Relaxed structures: Hf3TiSe6Te2

In Hf3TiSe6Te2, one Te atom in 4 was replaced by S or I. All runs used one cell of 24 atoms, in which the atoms and the lattice relaxed.

S substituting for Te in Hf3TiSe6Te2 (P2/m), 1 in 4, relaxed in r2SCAN+D3(BJ):
24
Lattice="0 7.4615 0 6.469 -3.7307 0.0063 -0.0127 3.7307 -12.6267" pbc="T T T"
Hf -0.002 3.742 -12.613
Hf -0.002 7.45 -12.613
Ti 3.182 9.327 -12.549
Se 5.342 1.865 -11.072
Se 2.206 3.739 -11.12
Se 5.303 5.596 -11.099
Se 2.206 7.454 -11.12
Te 1.066 1.865 -8.218
Se 4.312 -0.004 -7.91
Se 4.312 3.735 -7.91
S 1.056 5.596 -7.756
Hf 3.209 1.865 -6.35
Hf 0.006 3.773 -6.385
Hf 3.184 5.596 -6.39
Hf 0.006 7.419 -6.385
Se 2.144 3.719 -4.803
Se 2.144 7.473 -4.803
Te 5.372 1.865 -4.481
Te 5.368 5.596 -4.525
Se 4.258 -0.005 -1.461
Se 1.137 1.865 -1.519
Se 4.258 3.736 -1.461
Se 1.17 5.596 -1.502
Ti 3.29 1.865 -0.039

S substituting for Te in Hf3TiSe6Te2 (P2/m), 1 in 4, relaxed in rVV10:
24
Lattice="0 7.5481 0 6.537 -3.7741 0.0036 -0.0075 3.7741 -12.6445" pbc="T T T"
Hf 0.001 3.799 -12.627
Hf 0.001 7.523 -12.627
Ti 3.169 9.435 -12.539
Se 5.419 1.887 -11.053
Se 2.235 3.778 -11.103
Se 5.349 5.661 -11.09
Se 2.235 7.545 -11.103
Te 1.083 1.887 -8.259
Se 4.359 -0.004 -7.955
Se 4.359 3.778 -7.955
S 1.07 5.661 -7.788
Hf 3.238 1.887 -6.354
Hf 0.007 3.821 -6.401
Hf 3.223 5.661 -6.408
Hf 0.007 7.501 -6.401
Se 2.171 3.763 -4.779
Se 2.171 7.559 -4.779
Te 5.437 1.887 -4.458
Te 5.427 5.661 -4.508
Se 1.135 1.887 -1.556
Se 4.305 -0.001 -1.496
Se 4.305 3.775 -1.496
Se 1.196 5.661 -1.531
Ti 3.37 1.887 -0.074

I substituting for Te in Hf3TiSe6Te2 (P2/m), 1 in 4, relaxed in r2SCAN+D3(BJ):
24
Lattice="0 7.4931 0 6.4912 -3.7466 0.0253 -0.0487 3.7466 -12.7221" pbc="T T T"
Se 5.291 1.873 -11.193
Se 2.169 3.743 -11.247
Se 5.292 5.62 -11.191
Se 2.169 7.497 -11.247
Te 1.057 1.873 -8.205
I 1.057 5.62 -8.245
Se 4.317 -0.01 -7.88
Se 4.317 3.756 -7.88
Hf 6.443 -0.041 -6.3
Hf 3.218 1.873 -6.342
Hf 6.443 3.787 -6.3
Hf 3.289 5.62 -6.3
Se 2.122 3.761 -4.818
Se 2.122 7.478 -4.818
Te 5.39 1.873 -4.483
Te 5.376 5.62 -4.425
Se 4.273 0.002 -1.476
Se 1.148 1.873 -1.53
Se 4.273 3.745 -1.476
Se 1.148 5.62 -1.531
Ti 3.251 1.873 -0.001
Hf 0.002 3.746 -0.01
Ti 3.241 5.62 -0.009
Hf 0.002 7.494 -0.01

I substituting for Te in Hf3TiSe6Te2 (P2/m), 1 in 4, relaxed in rVV10:
24
Lattice="0 7.5795 0 6.5655 -3.7897 0.0238 -0.0463 3.7897 -12.7476" pbc="T T T"
Se 5.355 1.895 -11.187
Se 2.202 3.784 -11.242
Se 5.356 5.685 -11.184
Se 2.202 7.585 -11.242
Te 1.073 1.895 -8.255
I 1.066 5.685 -8.29
Se 4.366 -0.009 -7.93
Se 4.366 3.799 -7.93
Hf 3.251 1.895 -6.356
Hf 6.515 -0.044 -6.317
Hf 6.515 3.834 -6.317
Hf 3.333 5.685 -6.315
Se 2.145 3.805 -4.802
Se 2.145 7.564 -4.802
Te 5.455 1.895 -4.467
Te 5.436 5.685 -4.406
Se 1.163 1.895 -1.559
Se 1.163 5.685 -1.56
Se 4.323 0.003 -1.504
Se 4.323 3.787 -1.504
Hf 0.003 0.003 -0.006
Ti 3.292 1.895 0.001
Hf 0.003 3.787 -0.006
Ti 3.273 5.685 -0.011
